Relaxed structures: TlMgInI2Br4

In TlMgInI2Br4, every In atom was replaced by Al, Sc or Ga. Each began in the structure of TlMgInI2Br4, and the atoms and the lattice relaxed within its symmetry.

TlMgInI2Br4 (C2), relaxed in LDA (SIESTA) (doubtful: it relaxed to a cell whose proportions differ from the given one's by over 8%):
{"group": "C2", "cell": {"a": 7.108, "b": 11.949, "c": 6.808, "beta": 93.16}, "sites": [["Br", "4c", 0.1343, 0.498, 0.7304], ["Br", "4c", 0.2066, 0.1812, 0.7135], ["I", "4c", 0.2019, 0.8121, 0.7671], ["In", "2b", 0, 0.3307, 0.5], ["Mg", "2b", 0, 0.6602, 0.5], ["Tl", "2a", 0, 0.0265, 0]]}

TlMgAlI2Br4 (C2), relaxed in PBEsol (our DFT code):
{"group": "C2", "cell": {"a": 6.983, "b": 11.66, "c": 7.326, "beta": 94.0}, "sites": [["Al", "2b", 0, 0.3298, 0.5], ["Br", "4c", 0.1522, 0.4866, 0.6925], ["Br", "4c", 0.1886, 0.1842, 0.6879], ["I", "4c", 0.2125, 0.8179, 0.7416], ["Mg", "2b", 0, 0.6613, 0.5], ["Tl", "2a", 0, 0.0316, 0]]}

TlMgAlI2Br4 (C2), relaxed in LDA (SIESTA):
{"group": "C2", "cell": {"a": 6.951, "b": 11.423, "c": 6.958, "beta": 94.57}, "sites": [["Al", "2b", 0, 0.3289, 0.5], ["Br", "4c", 0.152, 0.4869, 0.7025], ["Br", "4c", 0.1943, 0.183, 0.6944], ["I", "4c", 0.22, 0.816, 0.7616], ["Mg", "2b", 0, 0.6647, 0.5], ["Tl", "2a", 0, 0.0345, 0]]}

TlMgScI2Br4 (C2), relaxed in PBEsol (our DFT code):
{"group": "C2", "cell": {"a": 7.138, "b": 11.92, "c": 7.242, "beta": 93.44}, "sites": [["Br", "4c", 0.1413, 0.4933, 0.7085], ["Br", "4c", 0.1985, 0.1814, 0.6962], ["I", "4c", 0.2007, 0.8157, 0.7495], ["Mg", "2b", 0, 0.6607, 0.5], ["Sc", "2b", 0, 0.33, 0.5], ["Tl", "2a", 0, 0.0286, 0]]}

TlMgScI2Br4 (C2), relaxed in LDA (SIESTA) (doubtful: it relaxed to a cell whose proportions differ from the given one's by over 8%):
{"group": "C2", "cell": {"a": 7.166, "b": 11.653, "c": 6.733, "beta": 94.68}, "sites": [["Br", "4c", 0.1266, 0.4929, 0.7352], ["Br", "4c", 0.2049, 0.181, 0.704], ["I", "4c", 0.2093, 0.8142, 0.7685], ["Mg", "2b", 0, 0.6625, 0.5], ["Sc", "2b", 0, 0.33, 0.5], ["Tl", "2a", 0, 0.0313, 0]]}

TlMgGaI2Br4 (C2), relaxed in PBEsol (our DFT code):
{"group": "C2", "cell": {"a": 6.975, "b": 11.809, "c": 7.295, "beta": 93.3}, "sites": [["Br", "4c", 0.1516, 0.4894, 0.697], ["Br", "4c", 0.1917, 0.184, 0.694], ["Ga", "2b", 0, 0.3304, 0.5], ["I", "4c", 0.2096, 0.8173, 0.7402], ["Mg", "2b", 0, 0.6589, 0.5], ["Tl", "2a", 0, 0.0293, 0]]}

TlMgGaI2Br4 (C2), relaxed in LDA (SIESTA):
{"group": "C2", "cell": {"a": 6.951, "b": 11.592, "c": 6.899, "beta": 93.68}, "sites": [["Br", "4c", 0.1484, 0.49, 0.7095], ["Br", "4c", 0.1971, 0.1841, 0.7026], ["Ga", "2b", 0, 0.33, 0.5], ["I", "4c", 0.2157, 0.8147, 0.7609], ["Mg", "2b", 0, 0.6622, 0.5], ["Tl", "2a", 0, 0.03, 0]]}

TlMgGaI2Br4 (C2), held on the lattice of TlMgInI2Br4, relaxed in r2SCAN (our DFT code):
{"group": "C2", "cell": {"a": 7.178, "b": 12.237, "c": 7.45, "beta": 93.07}, "sites": [["Br", "4c", 0.1469, 0.4884, 0.6925], ["Br", "4c", 0.1932, 0.1866, 0.69], ["Ga", "2b", 0, 0.3307, 0.5], ["I", "4c", 0.2131, 0.8154, 0.7336], ["Mg", "2b", 0, 0.6559, 0.5], ["Tl", "2a", 0, 0.0325, 0]]}

TlMgGaI2Br4 (C2), held on the lattice of TlMgInI2Br4, relaxed in PBEsol (our DFT code):
{"group": "C2", "cell": {"a": 7.113, "b": 12.158, "c": 7.28, "beta": 92.54}, "sites": [["Br", "4c", 0.1446, 0.4894, 0.697], ["Br", "4c", 0.1902, 0.1876, 0.695], ["Ga", "2b", 0, 0.3313, 0.5], ["I", "4c", 0.209, 0.8157, 0.736], ["Mg", "2b", 0, 0.657, 0.5], ["Tl", "2a", 0, 0.0263, 0]]}

TlMgGaI2Br4 (C2), held on the lattice of TlMgInI2Br4, relaxed in LDA (SIESTA) (doubtful: it relaxed to a cell whose proportions differ from the given one's by over 8%):
{"group": "C2", "cell": {"a": 7.105, "b": 11.954, "c": 6.809, "beta": 93.12}, "sites": [["Br", "4c", 0.1399, 0.4899, 0.7137], ["Br", "4c", 0.1953, 0.1881, 0.7061], ["Ga", "2b", 0, 0.3311, 0.5], ["I", "4c", 0.2145, 0.8134, 0.7574], ["Mg", "2b", 0, 0.6598, 0.5], ["Tl", "2a", 0, 0.0261, 0]]}
